Relaxed structures: PbHgSeTe

In PbHgSeTe, every Hg atom was replaced by Zn or Cd. Each began in the structure of PbHgSeTe, and the atoms and the lattice relaxed within its symmetry.

PbHgSeTe (R3m), unstable to distortion according to a learned potential, relaxed in PBE+D3(BJ):
{"group": "R3m", "cell": {"a": 4.52, "c": 23.951}, "sites": [["Hg", "3a", 0, 0, 0.0115], ["Pb", "3a", 0, 0, 0.8849], ["Se", "3a", 0, 0, 0.166], ["Te", "3a", 0, 0, 0.3799]]}

PbZnSeTe (R3m), relaxed in PBE+D3(BJ) (doubtful):
{"group": "R3m", "cell": {"a": 4.282, "c": 23.763}, "sites": [["Pb", "3a", 0, 0, 0.891], ["Se", "3a", 0, 0, 0.1653], ["Te", "3a", 0, 0, 0.3734], ["Zn", "3a", 0, 0, 0.0125]]}

PbCdSeTe (R3m), unstable to distortion according to a learned potential, relaxed in PBE+D3(BJ) (doubtful):
{"group": "R3m", "cell": {"a": 4.516, "c": 23.962}, "sites": [["Cd", "3a", 0, 0, 0.9865], ["Pb", "3a", 0, 0, 0.1155], ["Se", "3a", 0, 0, 0.835], ["Te", "3a", 0, 0, 0.6207]]}

PbCdSeTe (R3m), held on the lattice of PbHgSeTe, relaxed in PBE+D3(BJ):
{"group": "R3m", "cell": {"a": 4.52, "c": 23.951}, "sites": [["Cd", "3a", 0, 0, 0.0137], ["Pb", "3a", 0, 0, 0.8845], ["Se", "3a", 0, 0, 0.165], ["Te", "3a", 0, 0, 0.3791]]}
